Relaxed structures: GaAlO3

Biaxial strain was applied to GaAlO3 in the (001) plane. Positive strain is tensile. Indices refer to the conventional cell of the ordered crystal (Cm). The atoms and the rest of the lattice relaxed, so that the only stress is the imposed one.

GaAlO3 (Cm), -0.5% biaxial strain in the (001) plane, relaxed in PBE (VASP):
{"group": "Cm", "cell": {"a": 12.125, "b": 2.996, "c": 5.808, "beta": 103.84}, "sites": [["Al", "2a", 0.1575, 0.5, 0.3158], ["Al", "2a", 0.4116, 0.5, 0.2069], ["Ga", "2a", 0.0948, 0, 0.8007], ["Ga", "2a", 0.3417, 0, 0.684], ["O", "2a", 0.0047, 0.5, 0.7404], ["O", "2a", 0.1616, 0, 0.1198], ["O", "2a", 0.1717, 0, 0.5541], ["O", "2a", 0.3249, 0.5, 0.4231], ["O", "2a", 0.3368, 0.5, 0.901], ["O", "2a", 0.4947, 0, 0.2542]]}

GaAlO3 (Cm), +0.5% biaxial strain in the (001) plane, relaxed in PBE (VASP):
{"group": "Cm", "cell": {"a": 12.246, "b": 3.026, "c": 5.779, "beta": 103.95}, "sites": [["Al", "2a", 0.0868, 0, 0.7909], ["Al", "2a", 0.3424, 0, 0.685], ["Ga", "2a", 0.1584, 0.5, 0.3152], ["Ga", "2a", 0.4074, 0.5, 0.202], ["O", "2a", 0.0049, 0.5, 0.744], ["O", "2a", 0.1609, 0, 0.0985], ["O", "2a", 0.1756, 0, 0.5783], ["O", "2a", 0.3276, 0.5, 0.4442], ["O", "2a", 0.3401, 0.5, 0.881], ["O", "2a", 0.4958, 0, 0.2609]]}

GaAlO3 (Cm), +1% biaxial strain in the (001) plane, relaxed in PBE (VASP):
{"group": "Cm", "cell": {"a": 12.307, "b": 3.042, "c": 5.766, "beta": 104.01}, "sites": [["Al", "2a", 0.1576, 0.5, 0.3148], ["Al", "2a", 0.4139, 0.5, 0.21], ["Ga", "2a", 0.0917, 0, 0.7969], ["Ga", "2a", 0.3417, 0, 0.685], ["O", "2a", 0.004, 0.5, 0.7386], ["O", "2a", 0.159, 0, 0.1187], ["O", "2a", 0.1727, 0, 0.5567], ["O", "2a", 0.3241, 0.5, 0.4209], ["O", "2a", 0.3401, 0.5, 0.9015], ["O", "2a", 0.4952, 0, 0.2567]]}

GaAlO3 (Cm), +1% biaxial strain in the (001) plane, other dimensions held, relaxed in PBE (VASP):
{"group": "Cm", "cell": {"a": 12.307, "b": 3.042, "c": 5.796, "beta": 104.02}, "sites": [["Al", "2a", 0.1574, 0.5, 0.315], ["Al", "2a", 0.4135, 0.5, 0.2094], ["Ga", "2a", 0.0922, 0, 0.7976], ["Ga", "2a", 0.3419, 0, 0.6847], ["O", "2a", 0.0044, 0.5, 0.7388], ["O", "2a", 0.1587, 0, 0.1191], ["O", "2a", 0.1727, 0, 0.5568], ["O", "2a", 0.3241, 0.5, 0.4208], ["O", "2a", 0.3403, 0.5, 0.9012], ["O", "2a", 0.4948, 0, 0.2566]]}
